GdOF (Fddd)

The starting structure is Materials Project mp-779592.

Method
VASP relaxed the atoms and the lattice in PBE+U, with PBE PAW potentials (O, F, Gd), a 520 eV cutoff, Gaussian smearing of 0.05 eV, U = 6 eV on Gd f and 5×5×5 k-points along the computed cell's own vectors. The spins are collinear and spin–orbit coupling is left out, so no moment has an orbital part. An atom's moment is the part within a sphere round it, so the atoms' moments needn't add up to the cell's. In a test, a search of spin orders like the one below ended with antiparallel spins for three in four known antiferromagnets, and with parallel ones for seven in eight ferromagnets.

Computing times, on virtual CPUs of a shared Intel Xeon server
Method | k-points | Work | Runs | Total CPU time
PBE+U (VASP) | 5×5×5 | 1 cell of 12 atoms, relaxed | 5 | 5.6 h
A total includes any relaxation, mostly from another method's geometry, and further runs for band edges, spin states, other properties or references, whose cells and meshes can differ.

A machine-learned potential finds that the relaxed structure, once disturbed, distorts and gains about 42 meV per atom or more. The PBE+U formation energy is against the pure elements, each relaxed by the same method. It includes the fitted corrections of Wang et al. (2021) that the Materials Project uses: −0.687 eV for each O and −0.462 eV for each F. In a test on known compounds, such values lay typically 0.05 eV per atom from measured enthalpies, and over 0.18 in one case of ten. It doesn't show whether the crystal is stable against other compounds.

Structure
The crystal is orthorhombic (Fddd). Its 12-atom cell in fractional coordinates:
a, b, c = 7.101, 6.681, 5.878 Å; α, β, γ = 68.52°, 61.1°, 50.38°
O 0.1327 0.1327 0.8673
O 0.8673 0.8673 0.1327
O 0.3827 0.3827 0.1173
O 0.1173 0.1173 0.3827
F 0.625 0.625 0.125
F 0.625 0.625 0.625
F 0.625 0.125 0.625
F 0.125 0.625 0.625
Gd 0.2 0.8 0.2
Gd 0.45 0.05 0.45
Gd 0.8 0.2 0.8
Gd 0.05 0.45 0.05

Spin moments in μB, in the same order of atoms:
PBE+U: 0.00 0.00 0.00 0.00 0.00 0.00 0.00 0.00 6.84 6.84 −6.84 −6.84

Results
Property | Method and value
Net spin moment of the 12-atom cell | PBE+U gives 0.00 μB
Formation energy | PBE+U gives −4.123 eV/atom
Volume | PBE+U gives 15.61 Å³ per atom

In PBE+U the state given has antiparallel spins that cancel, and a gap at the computed k-points. Its spins started with sizes of 7 μB on Gd. The crystal was first relaxed from a start with parallel spins, and two other patterns of signs were then tried at that geometry. The lower lay 1 meV per atom of Gd below the first state, so it was relaxed in its turn and is the one given. The first had parallel spins, with a net moment of 28.00 μB for this cell. So small a difference leaves the true order open. The relaxation kept the symmetry of the atoms and their starting spins. Any distortions of under 0.02 Å were then averaged out.